Relaxed structures: Ti4NbAl5

In Ti4NbAl5, one Al atom in 15 (next to 6 Al, 2 Nb and 4 Ti) was replaced by Si, Cd or Pb. All runs used one cell of 30 atoms, in which the atoms and the lattice relaxed.

Ti4NbAl5 (Cm), relaxed in r2SCAN:
{"group": "Cm", "cell": {"a": 17.507, "b": 2.9, "c": 6.671, "beta": 104.36}, "sites": [["Al", "2a", 0.015, 0, 0.7107], ["Al", "2a", 0.287, 0.5, 0.6922], ["Al", "2a", 0.3171, 0.5, 0.1201], ["Al", "2a", 0.417, 0, 0.9104], ["Al", "2a", 0.4794, 0.5, 0.2753], ["Nb", "2a", 0.0809, 0.5, 0.0773], ["Ti", "2a", 0.1148, 0.5, 0.5157], ["Ti", "2a", 0.1814, 0, 0.877], ["Ti", "2a", 0.2214, 0, 0.3369], ["Ti", "2a", 0.386, 0, 0.4843]]}

Ti4NbAl5 (Cm), relaxed in PBEsol:
{"group": "Cm", "cell": {"a": 17.419, "b": 2.885, "c": 6.641, "beta": 104.46}, "sites": [["Al", "2a", 0.0155, 0, 0.71], ["Al", "2a", 0.2864, 0.5, 0.6917], ["Al", "2a", 0.3161, 0.5, 0.1211], ["Al", "2a", 0.4174, 0, 0.9099], ["Al", "2a", 0.4797, 0.5, 0.2763], ["Nb", "2a", 0.0817, 0.5, 0.0785], ["Ti", "2a", 0.1155, 0.5, 0.5142], ["Ti", "2a", 0.181, 0, 0.8769], ["Ti", "2a", 0.2212, 0, 0.3373], ["Ti", "2a", 0.3854, 0, 0.4841]]}

Ti4NbAl5 (Cm), relaxed in HSE06:
{"group": "Cm", "cell": {"a": 17.451, "b": 2.895, "c": 6.69, "beta": 104.18}, "sites": [["Al", "2a", 0.0203, 0, 0.7256], ["Al", "2a", 0.0825, 0.5, 0.092], ["Al", "2a", 0.1838, 0, 0.8777], ["Al", "2a", 0.2132, 0, 0.3086], ["Al", "2a", 0.4845, 0.5, 0.29], ["Nb", "2a", 0.4187, 0, 0.9241], ["Ti", "2a", 0.1134, 0.5, 0.5166], ["Ti", "2a", 0.2793, 0.5, 0.6598], ["Ti", "2a", 0.3202, 0.5, 0.1233], ["Ti", "2a", 0.3841, 0, 0.4823]]}

Si substituting for Al (next to 6 Al, 2 Nb and 4 Ti) in Ti4NbAl5 (Cm), 1 in 15, relaxed in r2SCAN:
30
Lattice="1.7357 0 -6.4259 0 8.697 0 8.6933 4.3485 0.1973" pbc="T T T"
Nb 3.011 1.45 -5.901
Nb 2.964 4.37 -5.886
Nb 2.964 7.226 -5.886
Al 7.044 4.346 -5.53
Al 7.044 7.25 -5.53
Al 7.046 10.147 -5.545
Al 9.596 4.364 -4.475
Al 9.596 7.232 -4.475
Si 9.618 10.147 -4.435
Ti 5.001 2.896 -4.177
Ti 4.992 5.798 -4.176
Ti 5.001 8.7 -4.177
Ti 7.62 5.798 -3.165
Ti 7.669 8.725 -3.181
Ti 7.669 11.568 -3.181
Ti 2.834 1.45 -3.055
Ti 2.814 4.353 -3.063
Ti 2.814 7.243 -3.063
Al 5.529 4.347 -1.885
Al 5.529 7.249 -1.885
Al 5.533 10.147 -1.88
Al 0.76 2.902 -1.838
Al 0.772 5.798 -1.836
Al 0.76 8.694 -1.838
Ti 3.363 2.906 -0.714
Ti 3.362 5.798 -0.705
Ti 3.363 8.69 -0.714
Al 7.394 5.798 -0.415
Al 7.386 8.698 -0.41
Al 7.386 11.596 -0.41

Si substituting for Al (next to 6 Al, 2 Nb and 4 Ti) in Ti4NbAl5 (Cm), 1 in 15, relaxed in PBEsol:
30
Lattice="1.7336 0 -6.3906 0 8.6471 0 8.6613 4.3235 0.1904" pbc="T T T"
Nb 3.009 1.441 -5.862
Nb 2.963 4.345 -5.849
Nb 2.963 7.184 -5.849
Al 7.009 4.32 -5.498
Al 7.009 7.21 -5.498
Al 7.009 10.088 -5.514
Al 9.566 4.338 -4.445
Al 9.566 7.192 -4.445
Si 9.593 10.088 -4.404
Ti 4.984 2.881 -4.16
Ti 4.972 5.765 -4.159
Ti 4.984 8.649 -4.16
Ti 7.582 5.765 -3.151
Ti 7.635 8.676 -3.167
Ti 7.635 11.5 -3.167
Ti 2.819 4.328 -3.055
Ti 2.819 7.202 -3.055
Ti 2.844 1.441 -3.05
Al 5.501 4.322 -1.883
Al 5.501 7.207 -1.883
Al 5.506 10.088 -1.879
Al 0.768 2.882 -1.835
Al 0.78 5.765 -1.832
Al 0.768 8.648 -1.835
Ti 3.346 2.889 -0.712
Ti 3.344 5.765 -0.7
Ti 3.346 8.64 -0.712
Al 7.373 5.765 -0.42
Al 7.364 8.649 -0.413
Al 7.364 11.528 -0.413

Si substituting for Al (next to 6 Al, 2 Nb and 4 Ti) in Ti4NbAl5 (Cm), 1 in 15, relaxed in HSE06:
30
Lattice="1.7228 0 -6.4421 0 8.6895 0 8.666 4.3447 0.208" pbc="T T T"
Nb 2.99 1.448 -5.922
Nb 2.951 4.361 -5.911
Nb 2.951 7.225 -5.911
Al 7.004 4.34 -5.525
Al 7.004 7.246 -5.525
Al 7.006 10.138 -5.543
Al 9.569 4.365 -4.474
Al 9.569 7.221 -4.474
Si 9.599 10.138 -4.435
Ti 4.962 2.89 -4.172
Ti 4.955 5.793 -4.172
Ti 4.962 8.696 -4.172
Ti 7.603 5.793 -3.169
Ti 7.658 8.718 -3.186
Ti 7.658 11.557 -3.186
Ti 2.848 1.448 -3.041
Ti 2.818 4.348 -3.049
Ti 2.818 7.238 -3.049
Al 5.507 4.343 -1.897
Al 5.507 7.243 -1.897
Al 5.516 10.138 -1.89
Al 0.763 2.892 -1.848
Al 0.774 5.793 -1.841
Al 0.763 8.694 -1.848
Ti 3.327 2.904 -0.712
Ti 3.325 5.793 -0.702
Ti 3.327 8.682 -0.712
Al 7.369 5.793 -0.418
Al 7.366 8.688 -0.416
Al 7.366 11.588 -0.416

Cd substituting for Al (next to 6 Al, 2 Nb and 4 Ti) in Ti4NbAl5 (Cm), 1 in 15, relaxed in r2SCAN:
30
Lattice="1.8031 0 -6.4567 0 8.7284 0 8.7899 4.3642 0.1334" pbc="T T T"
Nb 3.069 1.455 -5.936
Nb 3.159 4.297 -5.946
Nb 3.159 7.341 -5.946
Al 7.147 4.371 -5.591
Al 7.147 7.267 -5.591
Al 7.116 10.183 -5.596
Al 9.725 4.391 -4.555
Al 9.725 7.247 -4.555
Cd 9.717 10.183 -4.572
Ti 5.083 2.917 -4.222
Ti 5.077 5.819 -4.203
Ti 5.083 8.721 -4.222
Ti 7.701 5.819 -3.222
Ti 7.669 8.698 -3.209
Ti 7.669 11.668 -3.209
Ti 2.896 1.455 -3.119
Ti 2.916 4.357 -3.071
Ti 2.916 7.281 -3.071
Al 0.797 2.902 -1.879
Al 5.591 4.367 -1.902
Al 5.591 7.271 -1.902
Al 0.797 8.736 -1.879
Al 5.606 10.183 -1.904
Al 0.769 5.819 -1.832
Ti 3.423 2.896 -0.764
Ti 3.41 5.819 -0.753
Ti 3.423 8.741 -0.764
Al 7.492 5.819 -0.478
Al 7.51 8.688 -0.478
Al 7.51 11.679 -0.478

Cd substituting for Al (next to 6 Al, 2 Nb and 4 Ti) in Ti4NbAl5 (Cm), 1 in 15, relaxed in PBEsol:
30
Lattice="1.8002 0 -6.4203 0 8.677 0 8.7498 4.3385 0.1254" pbc="T T T"
Nb 3.067 1.446 -5.894
Nb 3.156 4.278 -5.904
Nb 3.156 7.292 -5.904
Al 7.103 4.344 -5.56
Al 7.103 7.226 -5.56
Al 7.075 10.123 -5.562
Cd 9.675 10.123 -4.55
Al 9.689 4.36 -4.529
Al 9.689 7.21 -4.529
Ti 5.062 2.897 -4.199
Ti 5.058 5.785 -4.184
Ti 5.062 8.672 -4.199
Ti 7.661 5.785 -3.211
Ti 7.625 8.646 -3.198
Ti 7.625 11.6 -3.198
Ti 2.9 1.446 -3.111
Ti 2.921 4.334 -3.067
Ti 2.921 7.236 -3.067
Al 0.802 2.884 -1.871
Al 5.559 4.34 -1.898
Al 5.559 7.229 -1.898
Al 0.802 8.685 -1.871
Al 5.574 10.123 -1.899
Al 0.782 5.785 -1.833
Ti 3.397 2.879 -0.762
Ti 3.392 5.785 -0.754
Ti 3.397 8.69 -0.762
Al 7.464 5.785 -0.482
Al 7.488 8.641 -0.483
Al 7.488 11.605 -0.483

Cd substituting for Al (next to 6 Al, 2 Nb and 4 Ti) in Ti4NbAl5 (Cm), 1 in 15, relaxed in HSE06:
30
Lattice="1.801 0 -6.466 0 8.7103 0 8.7819 4.3551 0.1343" pbc="T T T"
Nb 3.164 4.281 -5.959
Nb 3.164 7.333 -5.959
Nb 3.066 1.452 -5.942
Al 7.119 4.364 -5.583
Al 7.119 7.25 -5.583
Al 7.085 10.162 -5.587
Al 9.717 4.377 -4.571
Al 9.717 7.237 -4.571
Cd 9.714 10.162 -4.589
Ti 5.059 2.922 -4.213
Ti 5.056 5.807 -4.174
Ti 5.059 8.692 -4.213
Ti 7.701 5.807 -3.226
Ti 7.662 8.68 -3.218
Ti 7.662 11.643 -3.218
Ti 2.897 1.452 -3.117
Ti 2.938 4.346 -3.063
Ti 2.938 7.267 -3.063
Al 0.808 2.897 -1.886
Al 5.586 4.356 -1.903
Al 5.586 7.258 -1.903
Al 0.808 8.716 -1.886
Al 5.597 10.162 -1.913
Al 0.782 5.807 -1.846
Ti 3.4 2.886 -0.777
Ti 3.4 8.728 -0.777
Ti 3.38 5.807 -0.75
Al 7.505 5.807 -0.495
Al 7.528 8.666 -0.496
Al 7.528 11.658 -0.496

Pb substituting for Al (next to 6 Al, 2 Nb and 4 Ti) in Ti4NbAl5 (Cm), 1 in 15, relaxed in r2SCAN:
30
Lattice="1.7739 0 -6.5125 0 8.7896 0 8.7424 4.3948 0.161" pbc="T T T"
Nb 3.046 1.465 -6.012
Nb 3.113 4.294 -6.011
Nb 3.113 7.425 -6.011
Al 7.095 4.401 -5.615
Al 7.095 7.318 -5.615
Al 6.998 10.255 -5.645
Al 9.665 4.481 -4.574
Al 9.665 7.239 -4.574
Pb 9.694 10.255 -4.585
Ti 5.029 2.965 -4.233
Ti 5.019 5.86 -4.203
Ti 5.029 8.754 -4.233
Ti 7.651 5.86 -3.214
Ti 7.654 8.763 -3.221
Ti 7.654 11.747 -3.221
Ti 2.882 1.465 -3.13
Ti 2.893 4.369 -3.056
Ti 2.893 7.351 -3.056
Al 0.8 2.909 -1.897
Al 5.538 4.412 -1.924
Al 5.538 7.308 -1.924
Al 0.8 8.811 -1.897
Al 5.593 10.255 -1.928
Al 0.756 5.86 -1.775
Ti 3.411 2.913 -0.761
Ti 3.411 8.806 -0.761
Ti 3.379 5.86 -0.706
Al 7.435 5.86 -0.464
Al 7.447 8.662 -0.514
Al 7.447 11.847 -0.514

Pb substituting for Al (next to 6 Al, 2 Nb and 4 Ti) in Ti4NbAl5 (Cm), 1 in 15, relaxed in PBEsol:
30
Lattice="1.7723 0 -6.4766 0 8.7424 0 8.7011 4.3712 0.151" pbc="T T T"
Nb 3.048 1.457 -5.97
Nb 3.115 4.272 -5.973
Nb 3.115 7.384 -5.973
Al 7.05 4.375 -5.584
Al 7.05 7.282 -5.584
Al 6.949 10.199 -5.609
Pb 9.652 10.199 -4.568
Al 9.628 4.452 -4.548
Al 9.628 7.204 -4.548
Ti 5.007 2.949 -4.209
Ti 4.996 5.828 -4.187
Ti 5.007 8.707 -4.209
Ti 7.609 5.828 -3.204
Ti 7.613 8.714 -3.21
Ti 7.613 11.685 -3.21
Ti 2.886 1.457 -3.126
Ti 2.893 4.346 -3.051
Ti 2.893 7.31 -3.051
Al 0.807 2.891 -1.892
Al 5.507 4.388 -1.921
Al 5.507 7.268 -1.921
Al 0.807 8.765 -1.892
Al 5.563 10.199 -1.925
Al 0.765 5.828 -1.771
Ti 3.39 2.897 -0.764
Ti 3.39 8.759 -0.764
Ti 3.362 5.828 -0.707
Al 7.408 5.828 -0.471
Al 7.422 8.618 -0.52
Al 7.422 11.78 -0.52

Pb substituting for Al (next to 6 Al, 2 Nb and 4 Ti) in Ti4NbAl5 (Cm), 1 in 15, relaxed in HSE06:
30
Lattice="1.7664 0 -6.5256 0 8.7817 0 8.7133 4.3908 0.1635" pbc="T T T"
Nb 3.032 1.464 -6.027
Nb 3.109 4.289 -6.033
Nb 3.109 7.42 -6.033
Al 7.054 4.397 -5.609
Al 7.054 7.312 -5.609
Al 6.95 10.245 -5.633
Al 9.637 4.474 -4.588
Al 9.637 7.234 -4.588
Pb 9.669 10.245 -4.608
Ti 4.993 2.975 -4.229
Ti 4.984 5.854 -4.187
Ti 4.993 8.734 -4.229
Ti 7.632 5.854 -3.218
Ti 7.638 8.756 -3.226
Ti 7.638 11.735 -3.226
Ti 2.882 1.464 -3.126
Ti 2.894 4.366 -3.048
Ti 2.894 7.343 -3.048
Al 0.809 2.904 -1.901
Al 5.518 4.404 -1.934
Al 5.518 7.304 -1.934
Al 0.809 8.805 -1.901
Al 5.574 10.245 -1.947
Al 0.762 5.854 -1.789
Ti 3.385 2.903 -0.767
Ti 3.385 8.806 -0.767
Ti 3.349 5.854 -0.706
Al 7.414 5.854 -0.475
Al 7.436 8.645 -0.523
Al 7.436 11.846 -0.523
